Relaxed structures: MgCu2SiSSe3

In MgCu2SiSSe3, every Cu atom was replaced by Li or Au. Each began in the structure of MgCu2SiSSe3, and the atoms and the lattice relaxed within its symmetry.

MgCu2SiSSe3 (Cm), relaxed in LDA (VASP):
{"group": "Cm", "cell": {"a": 7.843, "b": 7.841, "c": 6.526, "beta": 126.4}, "sites": [["Cu", "4b", 0.0002, 0.2365, 0.0002], ["Mg", "2a", 0.0198, 0.5, 0.528], ["S", "2a", 0.406, 0.5, 0.7672], ["Se", "2a", 0.3637, 0, 0.7798], ["Se", "4b", 0.3735, 0.2683, 0.2517], ["Si", "2a", 0.0003, 0, 0.5166]]}

MgCu2SiSSe3 (Cm), relaxed in SCAN+rVV10 (VASP):
{"group": "Cm", "cell": {"a": 7.877, "b": 7.89, "c": 6.595, "beta": 126.1}, "sites": [["Cu", "4b", 0.002, 0.2352, 0.0002], ["Mg", "2a", 0.0169, 0.5, 0.5265], ["S", "2a", 0.4024, 0.5, 0.7613], ["Se", "2a", 0.3605, 0, 0.7769], ["Se", "4b", 0.3767, 0.2695, 0.2566], ["Si", "2a", 0, 0, 0.5172]]}

MgLi2SiSSe3 (Cm), relaxed in LDA (VASP):
{"group": "Cm", "cell": {"a": 7.801, "b": 7.89, "c": 6.762, "beta": 124.56}, "sites": [["Li", "4b", 0.0032, 0.2368, 0.0029], ["Mg", "2a", 0.0127, 0.5, 0.5198], ["S", "2a", 0.3953, 0.5, 0.7475], ["Se", "2a", 0.3556, 0, 0.7696], ["Se", "4b", 0.383, 0.2722, 0.2678], ["Si", "2a", 0.0011, 0, 0.5173]]}

MgLi2SiSSe3 (Cm), relaxed in SCAN+rVV10 (VASP):
{"group": "Cm", "cell": {"a": 7.855, "b": 7.945, "c": 6.853, "beta": 124.27}, "sites": [["Li", "4b", 0.0038, 0.2375, 0.0032], ["Mg", "2a", 0.0126, 0.5, 0.5192], ["S", "2a", 0.394, 0.5, 0.7436], ["Se", "2a", 0.3519, 0, 0.7638], ["Se", "4b", 0.3852, 0.273, 0.2726], ["Si", "2a", 0.0007, 0, 0.5175]]}

MgAu2SiSSe3 (Cm), unstable to distortion according to a learned potential, relaxed in PBEsol (our DFT code):
{"group": "Cm", "cell": {"a": 8.193, "b": 8.112, "c": 6.861, "beta": 125.78}, "sites": [["Au", "4b", 0.4639, 0.2724, 0.014], ["Mg", "2a", 0.0144, 0, 0.4552], ["S", "2a", 0.1815, 0, 0.2514], ["Se", "2a", 0.1219, 0.5, 0.2489], ["Se", "4b", 0.0936, 0.2672, 0.7178], ["Si", "2a", 0.0089, 0.5, 0.4856]]}

MgAu2SiSSe3 (Cm), unstable to distortion according to a learned potential, relaxed in LDA (VASP):
{"group": "Cm", "cell": {"a": 8.305, "b": 7.82, "c": 6.673, "beta": 124.79}, "sites": [["Au", "4b", 0.4601, 0.3039, 0.0034], ["Mg", "2a", 0.4839, 0.5, 0.4239], ["S", "2a", 0.2038, 0, 0.2932], ["Se", "2a", 0.1078, 0.5, 0.2302], ["Se", "4b", 0.1036, 0.259, 0.7286], ["Si", "2a", 0.0188, 0.5, 0.4932]]}

MgAu2SiSSe3 (Cm), unstable to distortion according to a learned potential, relaxed in SCAN+rVV10 (VASP):
{"group": "Cm", "cell": {"a": 8.349, "b": 7.953, "c": 6.758, "beta": 125.4}, "sites": [["Au", "4b", 0.4545, 0.3085, 0.0094], ["Mg", "2a", 0.4891, 0.5, 0.4262], ["S", "2a", 0.2048, 0, 0.29], ["Se", "2a", 0.1117, 0.5, 0.2341], ["Se", "4b", 0.1025, 0.2622, 0.7224], ["Si", "2a", 0.022, 0.5, 0.4905]]}
